Computed properties of PbCdSe2 (I-42d)

This crystal was built from BeCdSe2 (I-42d) by replacing Be by Pb.

How was it computed?
VASP relaxed the cell in HSE06, with PBE PAW potentials (Se, Cd, Pb_d), a 450 eV cutoff, Gaussian smearing of 0.02 eV, 25% exact exchange screened at 0.2 1/Å, and energies, forces and stresses corrected to twice the k-points along each axis by r2SCAN's change. A copy was also relaxed with r2SCAN (VASP) and the machine-learned potential PET-MAD-S 1.6.

Computing times, on virtual CPUs of a shared Intel Xeon server
Method | k-points | One run
HSE06 (VASP) | 2×2×2 | not given
r2SCAN (VASP) | 5×5×5 | not given
GLLB-SC (GPAW) | 5×5×5 | 2.5 min on 2 CPUs
DD-RSH-CAM (VASP) | 3×3×3 | not given
PET-MAD-S 1.6 | n/a | under 1 s on 1 CPU
One run is the wall time to compute the 8-atom cell from scratch, at fixed geometry with those k-points, plus any analysis of its bands, orbitals and charges, which differs between methods. One run of DD-RSH-CAM (VASP) leaves out the run for its permittivity. Semilocal runs correct the energies, forces and stresses of HSE06 (VASP) for a coarse k-mesh, and a single run's time leaves them out.

A machine-learned potential finds that this structure, once disturbed, distorts and gains at least 24 meV per atom. Spin-orbit coupling is left out of the properties listed below, though the crystal holds Pb. The HSE06 k-mesh is coarse, which can put its gap about 0.1 eV off.

What does the calculation predict?
Property | HSE06 | r2SCAN | PET-MAD-S 1.6
Band gap (eV) | 1.91 | 1.50 | n/a
Formation energy (eV/atom) | −0.550 | −0.571 | −0.575
Volume per atom (Å³) | 34.21 | 34.03 | 33.90
Harmonic-mean electron mass (m_e) | n/a | 0.480 | n/a
Harmonic-mean hole mass (m_e) | n/a | 1.03 | n/a

In HSE06 the gap is indirect. SOGGA in the program VASP disagrees on the formation energy, giving −0.341 eV/atom. LDA in the program GPAW disagrees on the formation energy, giving −0.353 eV/atom.

What is known of its stability?
At 0 K, HSE06 finds it unstable against strain.

Where are the atoms?
data_PbCdSe2
_symmetry_space_group_name_H-M 'I-42d'
_symmetry_Int_Tables_number 122
_cell_length_a 6.567
_cell_length_b 6.567
_cell_length_c 12.69
_cell_angle_alpha 90
_cell_angle_beta 90
_cell_angle_gamma 90
loop_
_atom_site_label
_atom_site_fract_x
_atom_site_fract_y
_atom_site_fract_z
Pb1 0 0 0.5
Se1 0.25 0.2869 0.375
Cd1 0 0 0